Monoclinic Mg2Hg2S3Se from first principles

This crystal was derived from Pb2Sn2S3Se (R-3m; itself made from Pb4S3Se by substitution) by replacing Pb by Mg, then replacing Sn by Mn, then replacing Mn by Hg.

How was it computed?
The geometry is from PBEsol (VASP, 500 eV cutoff) under symmetry constraints. Single-point runs followed with r2SCAN (GPAW) and HLE17 (VASP). Values from the machine-learned potential SevenNet-0 follow a separate relaxation.

Computing times, on virtual CPUs of a shared AMD EPYC server
Method | k-points | One run
PBEsol (VASP) | 9×5×3 | not given
r2SCAN (GPAW) | 9×5×3 | 14 min on 8 CPUs
HLE17 (VASP) | 9×5×3 | not given
HSE06 (VASP) | 5×3×2 | not given
SevenNet-0 | n/a | under 1 s on 1 CPU
One run is the wall time to compute the 16-atom cell from scratch, at fixed geometry with those k-points, plus any analysis of its bands, orbitals and charges, which differs between methods.

A machine-learned potential finds that this structure, once disturbed, distorts and gains at least 44 meV per atom. The formation energy's elemental references include the S8 molecule. HLE17 is the meta-GGA TPSS with its exchange raised by a quarter and its correlation halved, for band gaps. The density of states is a broadened average over interpolated bands, and can be 20% or more from the value at the Fermi level itself.

Where are the atoms?
data_Mg2Hg2S3Se
_symmetry_space_group_name_H-M 'C2/m'
_symmetry_Int_Tables_number 12
_cell_length_a 6.585
_cell_length_b 3.789
_cell_length_c 12.775
_cell_angle_alpha 90
_cell_angle_beta 99.33
_cell_angle_gamma 90
loop_
_atom_site_label
_atom_site_fract_x
_atom_site_fract_y
_atom_site_fract_z
S1 0.2368 0 0.7298
S2 0 0.5 0.5
Se1 0 0 0
Hg1 0.3793 0 0.1388
Mg1 0.1294 0 0.3839

What does the calculation predict?
Property | Method and value
Formation energy (eV/atom) | PBEsol gives −0.726, SevenNet-0 gives −0.677
Volume per atom (Å³) | PBEsol gives 19.66, SevenNet-0 gives 21.04
Density of states within 0.4 eV of E_F (states/eV per atom) | PBEsol gives 0.24, r2SCAN gives 0.15, HLE17 gives 0.13

It has no band gap in PBEsol, and the states at the Fermi level are mainly Se p and S p.

What is known of its stability?
At 0 K, SevenNet-0 finds it unstable, with imaginary vibration at the zone centre (down to 87i cm⁻¹).